Tetragonal CaIn2Pb from first principles

CaIn2Pb was built from CaIn2Bi (P4/mmm) by replacing Bi by Pb.

Our DFT code relaxed the cell in r2SCAN, with our DFT code's soft PAW datasets, plane waves to 500 eV, Gaussian smearing of 0.1 eV. A copy was also relaxed with the hybrid HSE06 (our DFT code), PBEsol (our DFT code) and the machine-learned potential PET-MAD-S 1.6.

Computing times, on virtual CPUs of a shared AMD EPYC server
Method | k-points | One run
r2SCAN (our DFT code) | 9×9×8 | 30 s on 1 CPU
r2SCAN (VASP) | 9×9×8 | not given
PBEsol (our DFT code) | 9×9×8 | 18 s on 1 CPU
HLE17 (VASP) | 9×9×8 | not given
LAK (VASP) | 9×9×8 | not given
sX-LDA (VASP) | 8×8×6 | not given
HSE06 (our DFT code) | 7×7×7 | 51 s on 4 CPUs
PET-MAD-S 1.6 | n/a | under 1 s on 1 CPU
One run is the wall time to compute the 4-atom cell from scratch, at fixed geometry with those k-points, plus any analysis of its bands, orbitals and charges, which differs between methods. sX-LDA (VASP) takes its exact exchange from every second k-point along each axis.

The Fermi velocity is from interpolated bands, which at times puts it 10 to 20% too low. HSE06 tends to make a metal's bands too wide and its moments too large, so a GGA is often nearer to measurement. The density of states is a broadened average over interpolated bands, and can be 20% or more from the value at the Fermi level itself.

The crystal is tetragonal, P4/mmm (No. 123), with a = 4.656 Å, c = 5.002 Å. Its sites are Ca 1a (0, 0, 0); In 2e (0, 1/2, 1/2); Pb 1c (1/2, 1/2, 0).

Property | r2SCAN | HSE06 | PBEsol | PET-MAD-S 1.6
Formation energy (eV/atom) | −0.406 | −0.348 | −0.365 | −0.394
Volume per atom (Å³) | 27.11 | 27.33 | 26.24 | 27.12
Bulk modulus (GPa) | 43 | 41 | 44 | 40
Density of states at E_F (states/eV per atom) | 0.41 | 0.39 | 0.44 | n/a
Shear modulus (GPa) | 18 | 19 | 19 | 17
Debye temperature from elasticity (K) | 174 | 177 | 177 | 171
Highest phonon at Γ (cm⁻¹) | n/a | 177 | 178 | 174
Mean Fermi velocity (10⁵ m/s) | 8.4 | 8.2 | 8.0 | n/a

It has no band gap in r2SCAN. It has none in sX-LDA or HSE06 either.

At 0 K, PBEsol finds no imaginary vibration at the zone centre, though PET-MAD-S 1.6 finds it unstable, with imaginary vibration in a supercell of 32 atoms (down to 30i cm⁻¹).